Relaxed structures: Al2TaVO8

One point defect at a time was put into Al2TaVO8: O vacancy (site 5 of 8); O vacancy (site 7 of 8); Al vacancy (site 1 of 2). The perfect cell has 36 atoms. Its lattice was held, and the atoms relaxed.

A neutral O vacancy (site 5 of 8) in Al2TaVO8 (Cm), 36-atom cell, spin-polarized, relaxed in PBEsol:
35
Lattice="1.9644 -3.6975 -6.0835 -4.0362 1.8487 -6.0775 6.0006 5.5462 -0.006" pbc="T T T"
Ta -1.276 -1.836 -11.271
O -0.752 -0.085 -10.721
O 1.389 -0.022 -9.186
O 1.205 3.686 -9.154
V 1.227 -0.005 -7.528
V 1.181 3.755 -7.49
O 0.571 -1.808 -7.42
O 0.79 1.759 -7.314
Al 4.791 -0.043 -7.198
Al -1.064 1.854 -7.244
O -0.945 0.009 -6.967
O 5.077 1.866 -6.983
O -0.863 3.678 -6.957
Al 4.785 3.728 -6.966
O 2.882 -0.12 -6.908
O 2.966 3.76 -6.93
O 0.98 -0.069 -5.252
O -1.103 1.854 -5.255
O 1 3.699 -5.276
O 4.828 -0.03 -5.194
O 6.948 1.885 -5.066
O 4.85 3.715 -5.117
Al -0.785 0.039 -4.999
Al -0.764 3.684 -4.962
O 3.256 1.836 -4.889
Al 5.155 1.813 -4.919
Ta 2.737 -0.025 -4.694
Ta 2.746 3.705 -4.694
O 3.239 5.629 -4.715
O -0.705 0.029 -3.174
O 2.598 0.028 -2.904
O 2.586 3.685 -2.901
V 5.021 5.562 -1.568
O 4.736 3.73 -1.198
O 0.889 0.063 -0.94

A neutral O vacancy (site 7 of 8) in Al2TaVO8 (Cm), 36-atom cell, spin-polarized, relaxed in PBEsol:
35
Lattice="1.9644 -3.6975 -6.0835 -4.0362 1.8487 -6.0775 6.0006 5.5462 -0.006" pbc="T T T"
O -0.743 0.003 -10.846
Ta -1.34 -1.834 -10.726
O 1.374 0.048 -9.179
O 1.227 3.746 -9.243
O 4.429 3.679 -8.91
V 0.874 3.696 -7.593
V 1.204 0.056 -7.523
O 0.847 -1.812 -7.341
O 0.76 1.821 -7.292
Al -1.288 1.826 -7.165
Al 5.06 3.706 -7.24
Al 4.731 0.021 -7.132
O -0.875 0.001 -6.988
O 5.15 1.855 -6.998
O 2.856 0.032 -6.897
O -3.138 1.815 -6.864
O -0.976 3.696 -6.908
O 1.016 3.698 -5.319
O 4.728 3.708 -5.33
O 0.943 -0.05 -5.182
O 4.841 0.013 -5.205
O -1.168 1.841 -5.161
O 6.951 1.913 -5.223
Al -0.835 0.009 -4.989
O 3.224 1.87 -4.959
Al 5.169 1.856 -4.997
Al -0.79 3.696 -4.962
O 3.236 5.54 -4.844
Ta 2.711 0.004 -4.674
Ta 2.716 3.694 -4.598
O -0.708 -0.073 -3.087
O 2.611 0.08 -2.876
O 2.559 3.649 -2.83
V 5.216 5.459 -1.432
O 4.842 3.7 -1.191

A neutral Al vacancy (site 1 of 2) in Al2TaVO8 (Cm), 36-atom cell, spin-polarized, relaxed in PBEsol:
35
Lattice="1.9644 -3.6975 -6.0835 -4.0362 1.8487 -6.0775 6.0006 5.5462 -0.006" pbc="T T T"
O -0.781 0.002 -10.916
Ta -1.284 -1.856 -10.663
O 1.237 -0.025 -9.166
O 1.15 3.719 -9.165
O 4.691 3.654 -8.88
V 1.153 -0.192 -7.515
O 0.746 1.921 -7.374
V 1.142 3.687 -7.436
O 1.037 -1.881 -7.3
Al 4.687 -0.038 -7.254
Al -1.25 1.906 -7.229
O -0.734 0.092 -6.998
O -3.147 1.75 -6.967
O 5.282 1.751 -6.953
O 2.718 3.758 -6.961
O 2.84 0.043 -6.942
O -0.971 3.72 -6.944
O 0.954 0.011 -5.272
O 0.929 3.714 -5.265
O 4.819 0.018 -5.19
O -1.161 1.839 -5.222
O 6.981 1.83 -5.135
Al -0.82 -0.046 -5.033
O 3.261 1.868 -4.991
Al 5.197 1.897 -4.994
Al -0.835 3.706 -4.99
O 4.857 3.696 -4.945
O 3.287 5.548 -4.904
Ta 2.733 0.027 -4.731
Ta 2.739 3.701 -4.741
O -0.65 0.022 -3.104
O 2.581 0.07 -2.928
O 2.541 3.689 -2.946
V 5.257 5.527 -1.468
O 4.728 3.728 -1.286
